Monoclinic SnZrSe2Te2 from first principles

SnZrSe2Te2 was built from HfZrSe2Te2 (C2/m; itself made from HfSe2 by substitution) by replacing Hf by Sn.

We optimised the atoms and lattice with plane-wave rVV10 in our DFT code, keeping the symmetry. For comparison we relaxed it with the hybrid HSE06+D3(BJ) (our DFT code) and r2SCAN+D3(BJ) (our DFT code).

Computing times, on virtual CPUs of a shared AMD EPYC server
Method | k-points | One run
rVV10 (our DFT code) | 9×6×9 | 82 s on 1 CPU
OFR2 (VASP) | 9×6×9 | not given
r2SCAN+D3(BJ) (our DFT code) | 9×6×9 | 75 s on 1 CPU
HSE06+D3(BJ) (our DFT code) | 7×5×7 | 56 s on 6 CPUs
One run is the wall time to compute the 6-atom cell from scratch, at fixed geometry with those k-points, plus any analysis of its bands, orbitals and charges, which differs between methods.

HSE06+D3(BJ) (our DFT code): In tests on layered crystals, this functional made a layer's own lattice about 1% too small, and put the layers about 3% too close. HSE06+D3(BJ) tends to make a metal's bands too wide and its moments too large, so a GGA is often nearer to measurement. The density of states is a broadened average over interpolated bands, and can be 20% or more from the value at the Fermi level itself. The geometry comes from the rVV10 functional, which tends to make lattice constants too large, by up to about 3%.

The crystal is monoclinic (C2/m). Its primitive cell in POSCAR format:
SnZrSe2Te2
1.0
0 3.9589 0
-3.3832 0 6.4952
7.2709 -1.9795 -0.4683
Se Zr Te Sn
2 1 2 1
Direct
0.8806 0.2204 0.7613
0.1194 0.7796 0.2387
0.5 0.5 0
0.3489 0.6666 0.6979
0.6511 0.3334 0.3021
0 0 0

Property | Method and value
Formation energy (eV/atom) | rVV10 gives −0.610, HSE06+D3(BJ) gives −0.740, r2SCAN+D3(BJ) gives −0.760
Volume per atom (Å³) | rVV10 gives 30.12, HSE06+D3(BJ) gives 26.95, r2SCAN+D3(BJ) gives 29.66
Bulk modulus (GPa) | r2SCAN+D3(BJ) gives 22
Density of states at E_F (states/eV per atom) | rVV10 gives 0.47, HSE06+D3(BJ) gives 0.29, r2SCAN+D3(BJ) gives 0.38
Shear modulus (GPa) | r2SCAN+D3(BJ) gives 10
Highest phonon at Γ (cm⁻¹) | r2SCAN+D3(BJ) gives 229

It has no band gap in rVV10, and the states at the Fermi level are mainly Te p and Se p. It has none in HSE06+D3(BJ) either.

At 0 K, r2SCAN+D3(BJ) finds no imaginary vibration at the zone centre.